Relaxed structures: MnPd2

In MnPd2, one Mn atom in 8 was replaced by Ti, Cr or Co. All runs used one cell of 24 atoms, in which the atoms and the lattice relaxed.

Ti substituting for Mn in MnPd2 (Pnma), 1 in 8, spin-polarized, relaxed in PBEsol:
24
Lattice="-5.406 3.9282 0.0094 5.406 3.9282 -0.0094 0.014 -3.9282 -8.0681" pbc="T T T"
Pd -3.456 -0.983 -7.43
Pd 1.95 -0.981 -7.44
Mn -0.765 -1.016 -7.319
Mn -0.765 2.98 -7.319
Pd 0.527 0.982 -6.169
Pd -4.854 0.982 -6.125
Pd -2.155 0.982 -5.961
Pd 3.245 0.982 -5.979
Mn 1.971 2.939 -4.751
Pd -0.727 -0.981 -4.663
Pd -0.727 2.945 -4.663
Mn -3.435 2.953 -4.742
Pd 0.742 0.982 -3.396
Pd 0.752 4.91 -3.407
Mn -1.96 0.982 -3.329
Mn 3.463 0.982 -3.329
Pd -3.24 2.943 -2.084
Pd 2.166 2.949 -2.094
Pd 4.878 2.929 -1.927
Pd -0.528 2.963 -1.918
Ti 0.814 4.91 -0.785
Mn 0.757 0.982 -0.715
Pd 3.444 4.91 -0.655
Pd -1.931 4.91 -0.616

Cr substituting for Mn in MnPd2 (Pnma), 1 in 8, spin-polarized, relaxed in PBEsol:
24
Lattice="-5.3978 3.9224 -0.0112 5.3978 3.9224 0.0112 -0.0165 -3.9224 -8.0437" pbc="T T T"
Pd -3.441 -0.986 -7.409
Pd 1.957 -0.975 -7.398
Mn -0.736 -0.962 -7.347
Mn -0.736 2.923 -7.347
Pd -4.856 0.981 -6.12
Pd 0.546 0.981 -6.088
Pd -2.155 0.981 -5.971
Pd 3.246 0.981 -5.951
Pd -0.743 -0.982 -4.663
Mn -3.443 2.94 -4.736
Pd -0.743 2.943 -4.663
Mn 1.955 2.944 -4.725
Pd 0.721 0.981 -3.376
Pd 0.721 4.903 -3.373
Mn -1.98 0.981 -3.325
Mn 3.424 0.981 -3.304
Pd -3.262 2.937 -2.089
Pd 2.136 2.946 -2.078
Pd -0.56 2.946 -1.945
Pd 4.838 2.938 -1.934
Mn 0.735 0.981 -0.703
Pd -1.972 4.903 -0.653
Cr 0.718 4.903 -0.69
Pd 3.432 4.903 -0.636

Co substituting for Mn in MnPd2 (Pnma), 1 in 8, spin-polarized, relaxed in PBEsol:
24
Lattice="-5.3902 3.9078 0.0065 5.3902 3.9078 -0.0065 0.0096 -3.9078 -8.0327" pbc="T T T"
Pd -3.432 -0.99 -7.401
Pd 1.958 -0.964 -7.407
Mn -0.722 -0.972 -7.333
Mn -0.722 2.926 -7.333
Pd -4.827 0.977 -6.086
Pd 0.559 0.977 -6.118
Pd -2.14 0.977 -5.953
Pd 3.259 0.977 -5.955
Pd -0.727 -0.977 -4.651
Mn -3.423 2.932 -4.721
Pd -0.727 2.93 -4.651
Mn 1.967 2.93 -4.728
Pd 0.741 0.977 -3.384
Pd 0.741 4.885 -3.366
Mn -1.945 0.977 -3.304
Mn 3.427 0.977 -3.312
Pd -3.253 2.92 -2.067
Pd 2.137 2.942 -2.073
Pd -0.544 2.943 -1.924
Pd 4.847 2.918 -1.93
Mn 0.734 0.977 -0.709
Co 0.733 4.885 -0.714
Pd -1.948 4.885 -0.631
Pd 3.424 4.885 -0.641
